Relaxed structures: Ba2Mg6Sn3

Films of Ba2Mg6Sn3 with (10-10) faces were cut to different thicknesses. Each has the bulk's composition, and bare surfaces. The in-plane lattice was held at the bulk's, and all atoms relaxed.

Ba2Mg6Sn3 (P-62m), relaxed in PBEsol:
{"group": "P-62m", "cell": {"a": 8.749, "c": 4.788}, "sites": [["Ba", "2c", "1/3", "2/3", 0], ["Mg", "3f", 0, 0.8037, 0], ["Mg", "3g", 0, 0.2874, 0.5], ["Sn", "3g", 0, 0.6249, 0.5]]}

The (10-10) surface of Ba2Mg6Sn3 (P-62m), 7.6 Å film, relaxed in r2SCAN:
11
Lattice="8.8422 0 0 0 4.8414 0 0 0 18.6893" pbc="T T F"
Sn 2.681 2.421 6.494
Ba 0.115 0 6.824
Mg 5.41 2.421 7.588
Mg 3.62 0 7.696
Mg 6.212 0 9.345
Mg 2.056 2.421 9.345
Sn 7.871 2.421 9.345
Mg 3.62 0 10.994
Mg 5.41 2.421 11.101
Ba 0.115 0 11.865
Sn 2.681 2.421 12.195

The (10-10) surface of Ba2Mg6Sn3 (P-62m), 7.6 Å film, relaxed in PBEsol:
11
Lattice="8.7496 0 0 0 4.7884 0 0 0 18.6893" pbc="T T F"
Sn 2.621 2.394 6.49
Ba 0.099 0 6.87
Mg 5.384 2.394 7.544
Mg 3.574 0 7.703
Mg 6.142 0 9.345
Mg 2.053 2.394 9.345
Sn 7.821 2.394 9.345
Mg 3.574 0 10.986
Mg 5.384 2.394 11.145
Ba 0.099 0 11.819
Sn 2.621 2.394 12.199

The (10-10) surface of Ba2Mg6Sn3 (P-62m), 15.1 Å film, relaxed in r2SCAN:
22
Lattice="8.8422 0 0 0 4.8414 0 0 0 26.2633" pbc="T T F"
Sn 2.644 2.421 6.507
Ba 0.062 0 6.831
Mg 3.537 0 7.691
Mg 5.272 2.421 7.801
Mg 1.924 2.421 9.343
Sn 7.798 2.421 9.271
Mg 6.221 0 9.421
Mg 3.626 0 10.77
Mg 5.769 2.421 11.544
Ba 0.091 0 11.904
Sn 2.846 2.421 12.145
Sn 7.267 2.421 14.118
Ba 4.512 0 14.359
Mg 1.347 2.421 14.719
Mg 8.047 0 15.493
Mg 1.799 0 16.842
Mg 6.345 2.421 16.921
Sn 3.377 2.421 16.993
Mg 0.851 2.421 18.463
Mg 7.958 0 18.572
Ba 4.483 0 19.432
Sn 7.065 2.421 19.756

The (10-10) surface of Ba2Mg6Sn3 (P-62m), 15.1 Å film, relaxed in PBEsol:
22
Lattice="8.7496 0 0 0 4.7884 0 0 0 26.2633" pbc="T T F"
Sn 2.579 2.394 6.537
Ba 0.051 0 6.918
Mg 3.493 0 7.734
Mg 5.241 2.394 7.807
Sn 7.752 2.394 9.319
Mg 1.93 2.394 9.381
Mg 6.161 0 9.46
Mg 3.578 0 10.801
Mg 5.696 2.394 11.545
Ba 0.09 0 11.915
Sn 2.802 2.394 12.188
Sn 7.176 2.394 14.075
Ba 4.465 0 14.348
Mg 1.322 2.394 14.718
Mg 7.953 0 15.462
Mg 1.786 0 16.803
Sn 3.378 2.394 16.944
Mg 6.305 2.394 16.883
Mg 7.868 0 18.529
Mg 0.866 2.394 18.456
Ba 4.426 0 19.345
Sn 6.954 2.394 19.726

The (10-10) surface of Ba2Mg6Sn3 (P-62m), 22.7 Å film, relaxed in r2SCAN:
33
Lattice="8.8422 0 0 0 4.8414 0 0 0 33.8374" pbc="T T F"
Sn 2.63 2.421 6.464
Ba 0.047 0 6.786
Mg 3.527 0 7.649
Mg 5.27 2.421 7.726
Sn 7.777 2.421 9.218
Mg 1.911 2.421 9.3
Mg 6.194 0 9.365
Mg 3.609 0 10.745
Mg 5.742 2.421 11.497
Ba 0.05 0 11.85
Sn 2.81 2.421 12.108
Sn 7.256 2.421 14.072
Ba 4.474 0 14.361
Mg 1.321 2.421 14.701
Mg 8.002 0 15.436
Mg 1.766 0 16.919
Sn 3.316 2.421 16.919
Mg 6.314 2.421 16.919
Mg 8.002 0 18.401
Mg 1.321 2.421 19.136
Ba 4.474 0 19.476
Sn 7.256 2.421 19.765
Sn 2.81 2.421 21.73
Ba 0.05 0 21.987
Mg 5.742 2.421 22.341
Mg 3.609 0 23.093
Mg 6.194 0 24.472
Mg 1.911 2.421 24.537
Sn 7.777 2.421 24.619
Mg 5.27 2.421 26.112
Mg 3.527 0 26.189
Ba 0.047 0 27.052
Sn 2.63 2.421 27.373

The (10-10) surface of Ba2Mg6Sn3 (P-62m), 22.7 Å film, relaxed in PBEsol:
33
Lattice="8.7496 0 0 0 4.7884 0 0 0 33.8374" pbc="T T F"
Sn 2.566 2.394 6.538
Ba 0.034 0 6.915
Mg 3.483 0 7.732
Mg 5.237 2.394 7.778
Sn 7.731 2.394 9.308
Mg 6.134 0 9.447
Mg 1.915 2.394 9.381
Mg 3.56 0 10.816
Mg 5.669 2.394 11.537
Ba 0.048 0 11.905
Sn 2.765 2.394 12.191
Sn 7.162 2.394 14.068
Ba 4.426 0 14.387
Mg 1.299 2.394 14.74
Mg 7.916 0 15.441
Mg 1.76 0 16.919
Sn 3.322 2.394 16.919
Mg 6.269 2.394 16.919
Mg 7.916 0 18.396
Mg 1.299 2.394 19.097
Ba 4.426 0 19.451
Sn 7.162 2.394 19.769
Sn 2.765 2.394 21.647
Ba 0.048 0 21.933
Mg 5.669 2.394 22.3
Mg 3.56 0 23.021
Mg 6.134 0 24.39
Mg 1.915 2.394 24.457
Sn 7.731 2.394 24.529
Mg 3.483 0 26.105
Mg 5.237 2.394 26.06
Ba 0.034 0 26.922
Sn 2.566 2.394 27.299
